Relaxed structures: TiNbN2

The crystal structure of TiNbN2 was changed from C2/m to P4/mmm or I41/amd. The composition was held, and the atoms and the lattice relaxed within each structure's symmetry.

TiNbN2 (I41/amd), relaxed in LDA:
{"group": "I4_1/amd", "origin": 2, "cell": {"a": 4.272, "c": 8.537}, "sites": [["N", "8e", 0, 0.25, 0.1199], ["Nb", "4b", 0, 0.25, 0.375], ["Ti", "4a", 0, 0.25, 0.875]]}
